Relaxed structures: GeBi2Sb2Se7

Biaxial strain was applied to GeBi2Sb2Se7 in the (0001) plane. Positive strain is tensile. The atoms and the rest of the lattice relaxed, so that the only stress is the imposed one.

GeBi2Sb2Se7 (P3m1), -1% biaxial strain in the (0001) plane, relaxed in rVV10:
{"group": "P3m1", "cell": {"a": 4.118, "c": 22.775}, "sites": [["Bi", "1b", "1/3", "2/3", 0.657], ["Bi", "1b", "1/3", "2/3", 0.9165], ["Ge", "1a", 0, 0, 0.4966], ["Sb", "1c", "2/3", "1/3", 0.0886], ["Sb", "1c", "2/3", "1/3", 0.3406], ["Se", "1a", 0, 0, 0.0047], ["Se", "1a", 0, 0, 0.272], ["Se", "1a", 0, 0, 0.7289], ["Se", "1b", "1/3", "2/3", 0.1575], ["Se", "1b", "1/3", "2/3", 0.4255], ["Se", "1c", "2/3", "1/3", 0.5679], ["Se", "1c", "2/3", "1/3", 0.8443]]}

GeBi2Sb2Se7 (P3m1), -0.5% biaxial strain in the (0001) plane, relaxed in rVV10:
{"group": "P3m1", "cell": {"a": 4.139, "c": 22.659}, "sites": [["Bi", "1b", "1/3", "2/3", 0.6571], ["Bi", "1b", "1/3", "2/3", 0.9164], ["Ge", "1a", 0, 0, 0.4966], ["Sb", "1c", "2/3", "1/3", 0.0887], ["Sb", "1c", "2/3", "1/3", 0.3404], ["Se", "1a", 0, 0, 0.0047], ["Se", "1a", 0, 0, 0.2718], ["Se", "1a", 0, 0, 0.729], ["Se", "1b", "1/3", "2/3", 0.1576], ["Se", "1b", "1/3", "2/3", 0.4254], ["Se", "1c", "2/3", "1/3", 0.5679], ["Se", "1c", "2/3", "1/3", 0.8443]]}

GeBi2Sb2Se7 (P3m1), +0.5% biaxial strain in the (0001) plane, relaxed in rVV10:
{"group": "P3m1", "cell": {"a": 4.18, "c": 22.422}, "sites": [["Bi", "1b", "1/3", "2/3", 0.6574], ["Bi", "1b", "1/3", "2/3", 0.9163], ["Ge", "1a", 0, 0, 0.4965], ["Sb", "1c", "2/3", "1/3", 0.0889], ["Sb", "1c", "2/3", "1/3", 0.34], ["Se", "1a", 0, 0, 0.0048], ["Se", "1a", 0, 0, 0.2715], ["Se", "1a", 0, 0, 0.7292], ["Se", "1b", "1/3", "2/3", 0.1577], ["Se", "1b", "1/3", "2/3", 0.4253], ["Se", "1c", "2/3", "1/3", 0.5681], ["Se", "1c", "2/3", "1/3", 0.8443]]}

GeBi2Sb2Se7 (P3m1), +1% biaxial strain in the (0001) plane, relaxed in rVV10:
{"group": "P3m1", "cell": {"a": 4.201, "c": 22.304}, "sites": [["Bi", "1b", "1/3", "2/3", 0.6576], ["Bi", "1b", "1/3", "2/3", 0.9162], ["Ge", "1a", 0, 0, 0.4965], ["Sb", "1c", "2/3", "1/3", 0.089], ["Sb", "1c", "2/3", "1/3", 0.3398], ["Se", "1a", 0, 0, 0.0047], ["Se", "1a", 0, 0, 0.2714], ["Se", "1a", 0, 0, 0.7293], ["Se", "1b", "1/3", "2/3", 0.1578], ["Se", "1b", "1/3", "2/3", 0.4252], ["Se", "1c", "2/3", "1/3", 0.5682], ["Se", "1c", "2/3", "1/3", 0.8442]]}

GeBi2Sb2Se7 (P3m1), +1% biaxial strain in the (0001) plane, other dimensions held, relaxed in rVV10:
{"group": "P3m1", "cell": {"a": 4.201, "c": 22.54}, "sites": [["Bi", "1b", "1/3", "2/3", 0.6568], ["Bi", "1b", "1/3", "2/3", 0.9167], ["Ge", "1a", 0, 0, 0.4965], ["Sb", "1c", "2/3", "1/3", 0.0886], ["Sb", "1c", "2/3", "1/3", 0.3405], ["Se", "1a", 0, 0, 0.0048], ["Se", "1a", 0, 0, 0.2726], ["Se", "1a", 0, 0, 0.7279], ["Se", "1b", "1/3", "2/3", 0.1568], ["Se", "1b", "1/3", "2/3", 0.4255], ["Se", "1c", "2/3", "1/3", 0.5679], ["Se", "1c", "2/3", "1/3", 0.8453]]}
